Relaxed structures: MoWB

In MoWB, every Mo atom was replaced by Mn or Ta. Each began in the structure of MoWB, and the atoms and the lattice relaxed within its symmetry.

MoWB (P4/mbm), relaxed in PBEsol (our DFT code):
{"group": "P4/mbm", "cell": {"a": 5.52, "c": 4.74}, "sites": [["B", "4e", 0, 0, 0.2498], ["Mo", "4g", 0.1683, 0.6683, 0], ["W", "4h", 0.1705, 0.3295, 0.5]]}

MoWB (P4/mbm), relaxed in LDA (Quantum ESPRESSO):
{"group": "P4/mbm", "cell": {"a": 5.489, "c": 4.719}, "sites": [["B", "4e", 0, 0, 0.249], ["Mo", "4g", 0.1682, 0.6682, 0], ["W", "4h", 0.1706, 0.3294, 0.5]]}

MoWB (P4/mbm), relaxed in HSE06 (our DFT code):
{"group": "P4/mbm", "cell": {"a": 5.523, "c": 4.752}, "sites": [["B", "4e", 0, 0, 0.2501], ["Mo", "4g", 0.169, 0.669, 0], ["W", "4h", 0.1707, 0.3293, 0.5]]}

MoWB (P4/mbm), relaxed in HISS (our DFT code):
{"group": "P4/mbm", "cell": {"a": 5.512, "c": 4.73}, "sites": [["B", "4e", 0, 0, 0.2518], ["Mo", "4g", 0.1689, 0.6689, 0], ["W", "4h", 0.1704, 0.3296, 0.5]]}

MoWB (P4/mbm), relaxed in BLYP (SIESTA):
{"group": "P4/mbm", "cell": {"a": 5.629, "c": 4.861}, "sites": [["B", "4e", 0, 0, 0.2541], ["Mo", "4g", 0.17, 0.67, 0], ["W", "4h", 0.1713, 0.3287, 0.5]]}

MnWB (P4/mbm), spin-polarized, relaxed in r2SCAN (our DFT code) (doubtful):
{"group": "P4/mbm", "cell": {"a": 5.343, "c": 4.56}, "sites": [["B", "4e", 0, 0, 0.2045], ["Mn", "4g", 0.1648, 0.6648, 0], ["W", "4h", 0.1763, 0.3237, 0.5]]}

MnWB (P4/mbm), spin-polarized, relaxed in HSE06 (our DFT code) (doubtful):
{"group": "P4/mbm", "cell": {"a": 5.596, "c": 4.678}, "sites": [["B", "4e", 0, 0, 0.3016], ["Mn", "4g", 0.1657, 0.6657, 0], ["W", "4h", 0.1649, 0.3351, 0.5]]}

MnWB (P4/mbm), spin-polarized, relaxed in HISS (our DFT code) (doubtful):
{"group": "P4/mbm", "cell": {"a": 5.597, "c": 4.706}, "sites": [["B", "4e", 0, 0, 0.3062], ["Mn", "4g", 0.1657, 0.6657, 0], ["W", "4h", 0.1649, 0.3351, 0.5]]}

TaWB (P4/mbm), relaxed in LDA (Quantum ESPRESSO):
{"group": "P4/mbm", "cell": {"a": 5.581, "c": 4.823}, "sites": [["B", "4e", 0, 0, 0.2854], ["Ta", "4g", 0.174, 0.674, 0], ["W", "4h", 0.1678, 0.3322, 0.5]]}

TaWB (P4/mbm), relaxed in HSE06 (our DFT code):
{"group": "P4/mbm", "cell": {"a": 5.642, "c": 4.85}, "sites": [["B", "4e", 0, 0, 0.2882], ["Ta", "4g", 0.1753, 0.6753, 0], ["W", "4h", 0.1676, 0.3324, 0.5]]}

TaWB (P4/mbm), relaxed in HISS (our DFT code):
{"group": "P4/mbm", "cell": {"a": 5.635, "c": 4.828}, "sites": [["B", "4e", 0, 0, 0.2881], ["Ta", "4g", 0.1749, 0.6749, 0], ["W", "4h", 0.1675, 0.3325, 0.5]]}

TaWB (P4/mbm), relaxed in BLYP (SIESTA):
{"group": "P4/mbm", "cell": {"a": 5.721, "c": 4.96}, "sites": [["B", "4e", 0, 0, 0.2876], ["Ta", "4g", 0.176, 0.676, 0], ["W", "4h", 0.1677, 0.3323, 0.5]]}

MnWB (P4/mbm), held on the lattice of MoWB, spin-polarized, relaxed in PBEsol (our DFT code):
{"group": "P4/mbm", "cell": {"a": 5.52, "c": 4.74}, "sites": [["B", "4e", 0, 0, 0.1987], ["Mn", "4g", 0.1663, 0.6663, 0], ["W", "4h", 0.1785, 0.3215, 0.5]]}

MnWB (P4/mbm), held on the lattice of MoWB, spin-polarized, relaxed in r2SCAN (our DFT code) (doubtful):
{"group": "P4/mbm", "cell": {"a": 5.546, "c": 4.76}, "sites": [["B", "4e", 0, 0, 0.288], ["Mn", "4g", 0.1684, 0.6684, 0], ["W", "4h", 0.1675, 0.3325, 0.5]]}

MnWB (P4/mbm), held on the lattice of MoWB, spin-polarized, relaxed in HSE06 (our DFT code) (doubtful):
{"group": "P4/mbm", "cell": {"a": 5.523, "c": 4.752}, "sites": [["B", "4e", 0, 0, 0.2998], ["Mn", "4g", 0.1672, 0.6672, 0], ["W", "4h", 0.1655, 0.3345, 0.5]]}

MnWB (P4/mbm), held on the lattice of MoWB, spin-polarized, relaxed in HISS (our DFT code) (doubtful):
{"group": "P4/mbm", "cell": {"a": 5.512, "c": 4.73}, "sites": [["B", "4e", 0, 0, 0.3021], ["Mn", "4g", 0.1666, 0.6666, 0], ["W", "4h", 0.1655, 0.3345, 0.5]]}
